Relaxed structures: LaIrGe

Films of LaIrGe with (11-20) faces were cut to different thicknesses. Each has the bulk's composition, and bare surfaces. Indices refer to the conventional cell of the ordered crystal (P63/mmc). The in-plane lattice was held at the bulk's, and all atoms relaxed.

The (11-20) surface of LaIrGe (P63/mmc), 4.3 Å film, relaxed in r2SCAN:
12
Lattice="8.6135 0 0 0 7.371 0 0 0 15.125" pbc="T T F"
Ge 2.153 0.024 6.02
Ge 6.46 7.347 6.02
La 0 3.686 6.656
La 4.307 3.686 6.656
Ir 6.46 1.832 7.547
Ir 2.153 5.539 7.547
Ir 2.153 1.854 7.578
Ir 6.46 5.517 7.578
La 0 0 8.469
La 4.307 0 8.469
Ge 2.153 3.709 9.105
Ge 6.46 3.662 9.105

The (11-20) surface of LaIrGe (P63/mmc), 4.3 Å film, relaxed in PBEsol:
12
Lattice="8.3419 0 0 0 7.3612 0 0 0 15.125" pbc="T T F"
Ge 2.085 0.016 5.985
Ge 6.256 7.345 5.985
La 0 3.681 6.661
La 4.171 3.681 6.661
Ir 2.085 1.846 7.574
Ir 6.256 1.834 7.551
Ir 2.085 5.527 7.551
Ir 6.256 5.515 7.574
La 0 0 8.464
La 4.171 0 8.464
Ge 2.085 3.696 9.14
Ge 6.256 3.665 9.14

The (11-20) surface of LaIrGe (P63/mmc), 6.4 Å film, relaxed in r2SCAN:
18
Lattice="8.6135 0 0 0 7.371 0 0 0 17.25" pbc="T T F"
Ge 2.153 1.172 6.469
La 0 3.686 6.501
La 4.307 3.686 6.501
Ge 6.46 6.199 6.469
Ir 6.46 1.272 6.696
Ir 2.153 6.099 6.696
La 0 0 8.625
La 4.307 0 8.625
Ir 2.153 2.37 8.625
Ge 6.46 2.594 8.625
Ge 2.153 4.777 8.625
Ir 6.46 5.001 8.625
Ir 6.46 1.272 10.554
Ir 2.153 6.099 10.554
La 0 3.686 10.749
La 4.307 3.686 10.749
Ge 2.153 1.172 10.781
Ge 6.46 6.199 10.781

The (11-20) surface of LaIrGe (P63/mmc), 6.4 Å film, relaxed in PBEsol:
18
Lattice="8.3419 0 0 0 7.3612 0 0 0 17.25" pbc="T T F"
Ge 2.085 1.162 6.434
Ge 6.256 6.199 6.434
La 0 3.681 6.513
La 4.171 3.681 6.513
Ir 6.256 1.282 6.689
Ir 2.085 6.079 6.689
La 0 0 8.625
La 4.171 0 8.625
Ir 2.085 2.35 8.625
Ge 6.256 2.595 8.625
Ge 2.085 4.767 8.625
Ir 6.256 5.011 8.625
Ir 6.256 1.282 10.561
Ir 2.085 6.079 10.561
La 0 3.681 10.737
La 4.171 3.681 10.737
Ge 2.085 1.162 10.816
Ge 6.256 6.199 10.816

The (11-20) surface of LaIrGe (P63/mmc), 8.5 Å film, relaxed in r2SCAN:
24
Lattice="8.6135 0 0 0 7.371 0 0 0 19.375" pbc="T T F"
Ge 2.153 1.052 6.243
Ge 6.46 6.319 6.243
La 0 3.686 6.675
La 4.307 3.686 6.675
Ir 6.46 1.314 6.829
Ir 2.153 6.057 6.829
Ir 2.153 2.359 8.296
Ir 6.46 5.012 8.296
La 0 0 8.423
La 4.307 0 8.423
Ge 6.46 2.557 8.876
Ge 2.153 4.814 8.876
Ge 2.153 1.129 10.499
Ge 6.46 6.242 10.499
La 0 3.686 10.952
La 4.307 3.686 10.952
Ir 6.46 1.327 11.079
Ir 2.153 6.044 11.079
Ir 2.153 2.371 12.546
Ir 6.46 5 12.546
La 0 0 12.7
La 4.307 0 12.7
Ge 6.46 2.633 13.132
Ge 2.153 4.738 13.132

The (11-20) surface of LaIrGe (P63/mmc), 8.5 Å film, relaxed in PBEsol:
24
Lattice="8.3419 0 0 0 7.3612 0 0 0 19.375" pbc="T T F"
Ge 2.085 1.054 6.211
Ge 6.256 6.307 6.211
La 0 3.681 6.677
La 4.171 3.681 6.677
Ir 6.256 1.315 6.825
Ir 2.085 6.046 6.825
Ir 2.085 2.331 8.31
Ir 6.256 5.03 8.31
La 0 0 8.418
La 4.171 0 8.418
Ge 6.256 2.57 8.867
Ge 2.085 4.792 8.867
Ge 2.085 1.111 10.508
Ge 6.256 6.25 10.508
La 0 3.681 10.957
La 4.171 3.681 10.957
Ir 6.256 1.349 11.065
Ir 2.085 6.012 11.065
Ir 2.085 2.366 12.55
Ir 6.256 4.996 12.55
La 0 0 12.698
La 4.171 0 12.698
Ge 6.256 2.627 13.164
Ge 2.085 4.734 13.164
